Relaxed structures: Ag2CuSn

Films of Ag2CuSn with (010) faces were cut to different thicknesses. Each has the bulk's composition, and bare surfaces. Indices refer to the conventional cell of the ordered crystal (Pm). The in-plane lattice was held at the bulk's, and all atoms relaxed.

Ag2CuSn (Pm), relaxed in PBEsol:
{"group": "Pm", "cell": {"a": 5.045, "b": 4.582, "c": 5.818, "beta": 91.41}, "sites": [["Ag", "1a", 0.1423, 0, 0.7399], ["Ag", "1a", 0.1695, 0, 0.2566], ["Ag", "1b", 0.315, 0.5, 0.9988], ["Ag", "1b", 0.834, 0.5, 0.2604], ["Cu", "1a", 0.6743, 0, 0.5033], ["Cu", "1b", 0.8358, 0.5, 0.742], ["Sn", "1a", 0.6721, 0, 0.9874], ["Sn", "1b", 0.3569, 0.5, 0.5116]]}

The (010) surface of Ag2CuSn (Pm), 6.9 Å film, relaxed in PBEsol:
12
Lattice="5.8181 0.0008 0 -0.1239 5.043 0 0 0 17.5811" pbc="T T F"
Sn 2.931 1.758 6.334
Ag 5.772 1.595 6.425
Ag 1.427 4.217 6.524
Cu 4.201 4.188 6.691
Ag 4.239 0.81 8.791
Ag 1.464 0.931 8.791
Cu 2.873 3.328 8.791
Sn 5.686 3.402 8.791
Cu 4.201 4.188 10.89
Ag 1.427 4.217 11.057
Ag 5.772 1.595 11.156
Sn 2.931 1.758 11.248

The (010) surface of Ag2CuSn (Pm), 11.5 Å film, relaxed in PBEsol:
20
Lattice="5.8181 0.0008 0 -0.1239 5.043 0 0 0 22.1622" pbc="T T F"
Sn 2.938 1.728 6.314
Ag 5.778 1.583 6.393
Ag 1.421 4.186 6.491
Cu 4.187 4.173 6.674
Ag 1.474 0.899 8.746
Ag 4.266 0.779 8.78
Cu 2.853 3.378 8.786
Sn 5.675 3.4 8.776
Ag 5.776 1.595 11.081
Sn 2.924 1.832 11.081
Ag 1.419 4.242 11.081
Cu 4.218 4.238 11.081
Ag 4.266 0.779 13.382
Ag 1.474 0.899 13.416
Cu 2.853 3.378 13.377
Sn 5.675 3.4 13.386
Cu 4.187 4.173 15.488
Ag 1.421 4.186 15.671
Ag 5.778 1.583 15.77
Sn 2.938 1.728 15.849

The (010) surface of Ag2CuSn (Pm), 16.0 Å film, relaxed in PBEsol:
28
Lattice="5.8181 0.0008 0 -0.1239 5.043 0 0 0 26.7432" pbc="T T F"
Sn 2.945 1.734 6.319
Ag 5.777 1.57 6.416
Ag 1.429 4.185 6.507
Cu 4.169 4.182 6.683
Ag 1.48 0.904 8.75
Ag 4.263 0.771 8.794
Cu 2.87 3.348 8.806
Sn 5.67 3.403 8.757
Ag 5.777 1.606 11.062
Sn 2.929 1.818 11.103
Ag 1.41 4.227 11.052
Cu 4.214 4.229 11.062
Ag 4.295 0.723 13.372
Ag 1.464 0.851 13.372
Cu 2.829 3.426 13.372
Sn 5.661 3.385 13.372
Sn 2.929 1.818 15.64
Ag 5.777 1.606 15.682
Ag 1.41 4.227 15.691
Cu 4.214 4.229 15.682
Ag 4.263 0.771 17.95
Cu 2.87 3.348 17.937
Ag 1.48 0.904 17.994
Sn 5.67 3.403 17.986
Cu 4.169 4.182 20.06
Ag 1.429 4.185 20.236
Ag 5.777 1.57 20.327
Sn 2.945 1.734 20.425

The (010) surface of Ag2CuSn (Pm), 20.6 Å film, relaxed in PBEsol:
36
Lattice="5.8181 0.0008 0 -0.1239 5.043 0 0 0 31.3243" pbc="T T F"
Sn 2.954 1.736 6.313
Ag -0.032 1.566 6.406
Ag 1.437 4.181 6.496
Cu 4.174 4.187 6.671
Ag 1.481 0.905 8.741
Sn 5.674 3.402 8.732
Ag 4.266 0.777 8.787
Cu 2.877 3.354 8.804
Ag 1.408 4.223 11.042
Ag 5.776 1.6 11.057
Sn 2.928 1.811 11.096
Cu 4.211 4.227 11.052
Sn 5.651 3.39 13.348
Ag 4.287 0.72 13.366
Ag 1.467 0.852 13.365
Cu 2.83 3.41 13.379
Ag 5.769 1.606 15.662
Sn 2.931 1.797 15.662
Ag 1.392 4.207 15.662
Cu 4.199 4.222 15.662
Cu 2.83 3.41 17.946
Ag 4.287 0.72 17.958
Ag 1.467 0.852 17.959
Sn 5.651 3.39 17.976
Sn 2.928 1.811 20.228
Ag 5.776 1.6 20.267
Ag 1.408 4.223 20.282
Cu 4.211 4.227 20.273
Ag 4.266 0.777 22.538
Cu 2.877 3.354 22.52
Ag 1.481 0.905 22.583
Sn 5.674 3.402 22.592
Cu 4.174 4.187 24.653
Ag 1.437 4.181 24.828
Ag -0.032 1.566 24.918
Sn 2.954 1.736 25.011
